Relaxed structures: SnSi3O8

In SnSi3O8, every Sn atom was replaced by Ti or Pb. Each began in the structure of SnSi3O8, and the atoms and the lattice relaxed within its symmetry.

SnSi3O8 (P2/m), relaxed in LDA (GPAW):
{"group": "P2/m", "cell": {"a": 4.279, "b": 2.802, "c": 8.701, "beta": 90.32}, "sites": [["O", "2m", 0.273, 0, 0.3863], ["O", "2m", 0.3077, 0, 0.908], ["O", "2n", 0.1853, 0.5, 0.6768], ["O", "2n", 0.1969, 0.5, 0.1417], ["Si", "1e", 0.5, 0.5, 0], ["Si", "2m", 0.0016, 0, 0.7673], ["Sn", "1h", 0.5, 0.5, 0.5]]}

PbSi3O8 (P2/m), relaxed in LDA (GPAW):
{"group": "P2/m", "cell": {"a": 4.292, "b": 2.825, "c": 8.962, "beta": 90.07}, "sites": [["O", "2m", 0.2503, 0, 0.3818], ["O", "2m", 0.3057, 0, 0.9126], ["O", "2n", 0.1921, 0.5, 0.6903], ["O", "2n", 0.1997, 0.5, 0.1393], ["Pb", "1h", 0.5, 0.5, 0.5], ["Si", "1e", 0.5, 0.5, 0], ["Si", "2m", 0.0055, 0, 0.7747]]}
